Relaxed structures: Sr2BiTaO6

In Sr2BiTaO6, every Sr atom was replaced by Ca, Ba or Pb. Each began in the structure of Sr2BiTaO6, and the atoms and the lattice relaxed within its symmetry.

Sr2BiTaO6 (P4/mmm), unstable to distortion according to a learned potential, relaxed in r2SCAN:
{"group": "P4/mmm", "cell": {"a": 4.237, "c": 8.484}, "sites": [["Bi", "1a", 0, 0, 0], ["O", "2e", 0, 0.5, 0.5], ["O", "2f", 0, 0.5, 0], ["O", "2g", 0, 0, 0.2744], ["Sr", "2h", 0.5, 0.5, 0.245], ["Ta", "1b", 0, 0, 0.5]]}

Ca2BiTaO6 (P4/mmm), unstable to distortion according to a learned potential, relaxed in r2SCAN:
{"group": "P4/mmm", "cell": {"a": 4.206, "c": 8.399}, "sites": [["Bi", "1a", 0, 0, 0], ["Ca", "2h", 0.5, 0.5, 0.2417], ["O", "2e", 0, 0.5, 0.5], ["O", "2f", 0, 0.5, 0], ["O", "2g", 0, 0, 0.2725], ["Ta", "1b", 0, 0, 0.5]]}

Pb2BiTaO6 (P4/mmm), unstable to distortion according to a learned potential, relaxed in r2SCAN:
{"group": "P4/mmm", "cell": {"a": 4.23, "c": 8.497}, "sites": [["Bi", "1a", 0, 0, 0], ["O", "2e", 0, 0.5, 0.5], ["O", "2f", 0, 0.5, 0], ["O", "2g", 0, 0, 0.2737], ["Pb", "2h", 0.5, 0.5, 0.2434], ["Ta", "1b", 0, 0, 0.5]]}
